Relaxed structures: Cr3Ge

In Cr3Ge, a fraction x of the Cr atoms was replaced by Mo. Every composition used one cell of 8 atoms with 6 of these sites, and the atoms and the lattice relaxed.

Cr3Ge (Pm-3n), relaxed in r2SCAN (VASP):
{"group": "Pm-3n", "cell": {"a": 4.539}, "sites": [["Cr", "6c", 0, 0.5, 0.25], ["Ge", "2a", 0, 0, 0]]}

Cr5MoGe2 (P-4m2), relaxed in PBEsol (VASP):
{"group": "P-4m2", "cell": {"a": 4.583, "c": 4.648}, "sites": [["Cr", "1d", 0, 0, 0.5], ["Cr", "4k", 0.2538, 0.5, 0.7544], ["Ge", "2g", 0, 0.5, 0.2646], ["Mo", "1a", 0, 0, 0]]}

Cr3Mo3Ge2 (R32), relaxed in r2SCAN (VASP):
{"group": "R32", "cell": {"a": 6.739, "c": 8.228}, "sites": [["Cr", "9d", 0, 0.7466, 0], ["Ge", "6c", 0, 0, 0.2392], ["Mo", "9e", 0, 0.2479, 0.5]]}

CrMo5Ge2 (P-4m2), relaxed in PBEsol (VASP):
{"group": "P-4m2", "cell": {"a": 4.885, "c": 4.805}, "sites": [["Cr", "1a", 0, 0, 0], ["Ge", "2g", 0, 0.5, 0.2428], ["Mo", "1d", 0, 0, 0.5], ["Mo", "4k", 0.2489, 0.5, 0.7486]]}

Mo3Ge (Pm-3n), relaxed in r2SCAN (VASP):
{"group": "Pm-3n", "cell": {"a": 4.939}, "sites": [["Ge", "2a", 0, 0, 0], ["Mo", "6c", 0, 0.5, 0.25]]}
